Mn5MoO8 (C2)

The starting structure is that of VMn5O8 (C2/m), with V replaced by Mo.

Method
VASP relaxed the atoms and the lattice in PBE+U, with PBE PAW potentials (O, Mn_pv, Mo_pv), a 520 eV cutoff, Gaussian smearing of 0.05 eV, U = 3.9 eV on Mn d, U = 4.38 eV on Mo d and 4×4×4 k-points along the computed cell's own vectors. r2SCAN was run once at that geometry, with no U, from the same starting spins. The spins are collinear and spin–orbit coupling is left out, so no moment has an orbital part. An atom's moment is the part within a sphere round it, so the atoms' moments needn't add up to the cell's. In a test, such moments on V to Ni lay typically 0.2 to 0.4 μB from measured ordered moments. In a test, a search of spin orders like the one below ended with antiparallel spins for three in four known antiferromagnets, and with parallel ones for seven in eight ferromagnets.

Computing times, on virtual CPUs of a shared Intel Xeon server
Method | k-points | Work | Runs | Total CPU time
PBE+U (VASP) | 4×4×4 | 1 cell of 28 atoms, relaxed | 11 | 21 h
r2SCAN (VASP) | 4×4×4 | 1 cell of 28 atoms, fixed geometry | 1 | 4.7 h
A total includes any relaxation, mostly from another method's geometry, and further runs for band edges, spin states, other properties or references, whose cells and meshes can differ.

The relaxed crystal lies within 0.1 Å of the higher symmetry C2/m. In a test of crystals so near a higher symmetry, about one in twenty had stopped over 1 meV per atom short of its minimum. In a metal, r2SCAN tends to overstate moments. The PBE+U formation energy is against the pure elements, each relaxed by the same method but with no U on Mn or Mo. It includes the fitted corrections of Wang et al. (2021) that the Materials Project uses: −0.687 eV for each O, −1.668 eV for each Mn and −3.202 eV for each Mo. In a test on known compounds, such values lay typically 0.05 eV per atom from measured enthalpies, and over 0.18 in one case of ten. It doesn't show whether the crystal is stable against other compounds.

Results
Net spin moment of the 28-atom cell: PBE+U gives 10.00 μB, r2SCAN gives 10.00 μB
Formation energy: PBE+U gives −1.987 eV/atom
Volume: PBE+U gives 12.58 Å³ per atom

In PBE+U the state given has antiparallel spins that don't cancel, and no gap or one of under 0.1 eV. Its spins started with sizes of 5 μB on Mn and 1 μB on Mo. The crystal was first relaxed from a start with parallel spins, and two other patterns of signs were then tried at that geometry. The lower lay 36 meV per atom of Mn or Mo below the first state, so it was relaxed in its turn and is the one given. The first had parallel spins, with a net moment of 50.00 μB for this cell. An order that wasn't tried may lie lower. The relaxation kept the symmetry of the atoms and their starting spins. Any distortions of under 0.02 Å were then averaged out. The crystal started in the space group C2/m and ended in C2. That change may belong to this one state at 0 K, and need not be seen in a sample.

Structure
The crystal is monoclinic (C2). Its 28-atom cell in extended XYZ format, in Å:
28
Lattice="10.1352 -3.1741 0.1302 10.1352 3.1741 0.1302 -0.9024 0 5.4634" pbc="T T T"
O 13.275 -1.709 3.593
O 13.328 1.705 3.567
O 6.04 1.705 2.157
O 6.093 -1.709 2.131
O 10.505 -1.377 5.02
O 10.513 1.375 5.02
O 8.855 1.375 0.704
O 8.863 -1.377 0.704
O 8.191 0.01 3.443
O 11.177 0.01 2.281
O 18.473 -0.004 3.795
O 0.895 -0.004 1.929
O 3.636 0.012 0.521
O 15.732 0.012 5.203
O 13.92 -0.011 0.892
O 5.448 -0.011 4.831
Mn 12.029 0.006 4.267
Mn 7.339 0.006 1.457
Mn 9.684 1.63 2.862
Mn 9.684 -1.648 2.862
Mn 12.435 1.633 1.512
Mn 12.433 -1.626 1.525
Mn 6.935 -1.626 4.199
Mn 6.933 1.633 4.212
Mn 10.135 3.169 0.13
Mn 10.135 -0.004 0.13
Mo 3.63 -0.002 4.406
Mo 15.738 -0.002 1.317

Spin moments in μB, in the same order of atoms:
PBE+U: 0.00 0.01 0.01 0.00 0.08 0.07 0.07 0.08 −0.01 −0.01 0.02 0.02 0.03 0.03 0.02 0.02 4.59 4.59 4.61 −4.61 −4.58 4.59 4.59 −4.58 4.60 −3.85 −0.47 −0.47
r2SCAN: −0.01 0.00 0.00 −0.01 0.08 0.07 0.07 0.08 0.00 0.00 0.04 0.04 0.01 0.01 0.01 0.01 4.48 4.48 4.53 −4.52 −4.47 4.48 4.48 −4.47 4.51 −3.70 −0.30 −0.30